Computed properties of VPtTe4 (C2/m)

This crystal was derived from VPtSe4 (C2/m; itself made from PtSe2 by substitution) by replacing Se by Te.

We optimised the atoms and lattice with plane-wave PBE+D3(BJ) in GPAW, keeping the symmetry.

Computing times, on virtual CPUs of a shared server
Method | k-points | One run
PBE+D3(BJ) (GPAW) | 11×7×11 | 6 min on 8 CPUs
One run is the wall time to compute the 6-atom cell from scratch, at fixed geometry with those k-points, plus any analysis of its bands, orbitals and charges, which differs between methods.

A machine-learned potential finds that this structure, once disturbed, distorts and gains at least 14 meV per atom. The density of states is a broadened average over interpolated bands, and can be 20% or more from the value at the Fermi level itself. The spins were started parallel, and another order may lie lower.

Method | Formation energy (eV/atom) | Spin moment per atom (μB) | Volume per atom (Å³) | Density of states at E_F (states/eV per atom)
PBE+D3(BJ) | −0.273 | 0.25 | 24.54 | 0.54

It has no band gap in PBE+D3(BJ), and the states at the Fermi level are mainly V d and Te p.

The crystal is monoclinic (C2/m). Its primitive cell in fractional coordinates:
a, b, c = 3.809, 6.864, 6.799 Å; α, β, γ = 119°, 106.26°, 90°
V 0 0 0
Te 0.3659 0.6998 0.7318
Te 0.6341 0.3002 0.2682
Te 0.8681 0.2 0.7361
Te 0.1319 0.8 0.2639
Pt 0.5 0.5 0